Relaxed structures: InGaPAs

A uniaxial stress strained InGaPAs along [010]. Positive strain is tensile. Indices refer to the conventional cell of the ordered crystal (Cm). The atoms and the rest of the lattice relaxed, so that the only stress is the imposed one.

InGaPAs (Cm), relaxed in PBEsol (VASP):
{"group": "Cm", "cell": {"a": 13.509, "b": 4.064, "c": 11.555, "beta": 115.28}, "sites": [["As", "2a", 0.0059, 0.5, 0.3682], ["As", "2a", 0.01, 0.5, 0.8887], ["As", "2a", 0.3228, 0.5, 0.5293], ["Ga", "2a", 0.0022, 0, 0.0064], ["Ga", "2a", 0.1643, 0.5, 0.3203], ["Ga", "2a", 0.171, 0.5, 0.8396], ["In", "2a", 0.0068, 0, 0.5073], ["In", "2a", 0.3264, 0, 0.1555], ["In", "2a", 0.3296, 0, 0.6729], ["P", "2a", 0.1597, 0, 0.2057], ["P", "2a", 0.166, 0, 0.727], ["P", "2a", 0.335, 0.5, 0.029]]}

InGaPAs (Cm), -0.75% uniaxial strain along [010], relaxed in PBEsol (VASP):
{"group": "Cm", "cell": {"a": 13.52, "b": 4.034, "c": 11.597, "beta": 115.36}, "sites": [["As", "2a", 0.006, 0.5, 0.3679], ["As", "2a", 0.0101, 0.5, 0.8885], ["As", "2a", 0.3228, 0.5, 0.529], ["Ga", "2a", 0.0022, 0, 0.0066], ["Ga", "2a", 0.1643, 0.5, 0.3205], ["Ga", "2a", 0.1711, 0.5, 0.8398], ["In", "2a", 0.0067, 0, 0.5077], ["In", "2a", 0.3264, 0, 0.156], ["In", "2a", 0.3297, 0, 0.6732], ["P", "2a", 0.1597, 0, 0.2055], ["P", "2a", 0.166, 0, 0.7267], ["P", "2a", 0.335, 0.5, 0.0288]]}

InGaPAs (Cm), +0.75% uniaxial strain along [010], relaxed in PBEsol (VASP):
{"group": "Cm", "cell": {"a": 13.499, "b": 4.095, "c": 11.513, "beta": 115.2}, "sites": [["As", "2a", 0.0059, 0.5, 0.3684], ["As", "2a", 0.01, 0.5, 0.889], ["As", "2a", 0.3229, 0.5, 0.5296], ["Ga", "2a", 0.0022, 0, 0.0063], ["Ga", "2a", 0.1644, 0.5, 0.3201], ["Ga", "2a", 0.1709, 0.5, 0.8394], ["In", "2a", 0.0069, 0, 0.507], ["In", "2a", 0.3264, 0, 0.1551], ["In", "2a", 0.3295, 0, 0.6725], ["P", "2a", 0.1598, 0, 0.206], ["P", "2a", 0.166, 0, 0.7273], ["P", "2a", 0.3349, 0.5, 0.0293]]}

InGaPAs (Cm), +1.5% uniaxial strain along [010], relaxed in PBEsol (VASP):
{"group": "Cm", "cell": {"a": 13.488, "b": 4.125, "c": 11.47, "beta": 115.12}, "sites": [["As", "2a", 0.0059, 0.5, 0.3687], ["As", "2a", 0.0099, 0.5, 0.8892], ["As", "2a", 0.323, 0.5, 0.53], ["Ga", "2a", 0.0023, 0, 0.0061], ["Ga", "2a", 0.1645, 0.5, 0.32], ["Ga", "2a", 0.1708, 0.5, 0.8392], ["In", "2a", 0.007, 0, 0.5067], ["In", "2a", 0.3264, 0, 0.1546], ["In", "2a", 0.3295, 0, 0.6721], ["P", "2a", 0.1598, 0, 0.2063], ["P", "2a", 0.166, 0, 0.7277], ["P", "2a", 0.3349, 0.5, 0.0295]]}

InGaPAs (Cm), +1.5% uniaxial strain along [010], other dimensions held, relaxed in PBEsol (VASP):
{"group": "Cm", "cell": {"a": 13.509, "b": 4.125, "c": 11.555, "beta": 115.28}, "sites": [["As", "2a", 0.0059, 0.5, 0.3687], ["As", "2a", 0.0099, 0.5, 0.8892], ["As", "2a", 0.323, 0.5, 0.5301], ["Ga", "2a", 0.0023, 0, 0.0062], ["Ga", "2a", 0.1644, 0.5, 0.3201], ["Ga", "2a", 0.1708, 0.5, 0.8391], ["In", "2a", 0.0069, 0, 0.5066], ["In", "2a", 0.3264, 0, 0.1546], ["In", "2a", 0.3295, 0, 0.6721], ["P", "2a", 0.1599, 0, 0.2063], ["P", "2a", 0.166, 0, 0.7274], ["P", "2a", 0.3349, 0.5, 0.0295]]}
